Relaxed structures: YRhH6

In YRhH6, every Rh atom was replaced by Al, Ga or In. Each began in the structure of YRhH6, and the atoms and the lattice relaxed within its symmetry.

YRhH6 (R-3m), relaxed in GAM (VASP):
{"group": "R-3m", "cell": {"a": 4.461, "c": 11.973}, "sites": [["H", "18h", 0.0135, 0.5068, 0.9134], ["Rh", "3b", 0, 0, 0.5], ["Y", "3a", 0, 0, 0]]}

YAlH6 (R-3m), unstable to distortion according to a learned potential, relaxed in PBEsol (GPAW):
{"group": "R-3m", "cell": {"a": 4.243, "c": 12.75}, "sites": [["Al", "3b", 0, 0, 0.5], ["H", "18h", 0.0281, 0.5141, 0.9184], ["Y", "3a", 0, 0, 0]]}

YAlH6 (R-3m), unstable to distortion according to a learned potential, relaxed in GAM (VASP):
{"group": "R-3m", "cell": {"a": 4.346, "c": 13.158}, "sites": [["Al", "3b", 0, 0, 0.5], ["H", "18h", 0.0145, 0.5073, 0.916], ["Y", "3a", 0, 0, 0]]}

YGaH6 (R-3m), relaxed in PBEsol (GPAW):
{"group": "R-3m", "cell": {"a": 4.222, "c": 12.854}, "sites": [["Ga", "3b", 0, 0, 0.5], ["H", "18h", 0.0373, 0.5187, 0.9213], ["Y", "3a", 0, 0, 0]]}

YGaH6 (R-3m), relaxed in GAM (VASP):
{"group": "R-3m", "cell": {"a": 4.358, "c": 13.357}, "sites": [["Ga", "3b", 0, 0, 0.5], ["H", "18h", 0.0207, 0.5103, 0.9177], ["Y", "3a", 0, 0, 0]]}

YInH6 (R-3m), unstable to distortion according to a learned potential, relaxed in PBEsol (GPAW):
{"group": "R-3m", "cell": {"a": 4.254, "c": 13.948}, "sites": [["H", "18h", 0.0455, 0.5227, 0.9293], ["In", "3b", 0, 0, 0.5], ["Y", "3a", 0, 0, 0]]}

YInH6 (R-3m), unstable to distortion according to a learned potential, relaxed in GAM (VASP):
{"group": "R-3m", "cell": {"a": 4.453, "c": 14.569}, "sites": [["H", "18h", 0.0307, 0.5154, 0.9243], ["In", "3b", 0, 0, 0.5], ["Y", "3a", 0, 0, 0]]}

YGaH6 (R-3m), held on the lattice of YRhH6, relaxed in r2SCAN (our DFT code):
{"group": "R-3m", "cell": {"a": 4.424, "c": 11.633}, "sites": [["Ga", "3b", 0, 0, 0.5], ["H", "18h", 0.0267, 0.5133, 0.9177], ["Y", "3a", 0, 0, 0]]}

YGaH6 (R-3m), held on the lattice of YRhH6, relaxed in PBEsol (GPAW):
{"group": "R-3m", "cell": {"a": 4.381, "c": 11.352}, "sites": [["Ga", "3b", 0, 0, 0.5], ["H", "18h", 0.0435, 0.5217, 0.9209], ["Y", "3a", 0, 0, 0]]}

YGaH6 (R-3m), held on the lattice of YRhH6, relaxed in GAM (VASP):
{"group": "R-3m", "cell": {"a": 4.461, "c": 11.975}, "sites": [["Ga", "3b", 0, 0, 0.5], ["H", "18h", 0.0249, 0.5125, 0.9186], ["Y", "3a", 0, 0, 0]]}
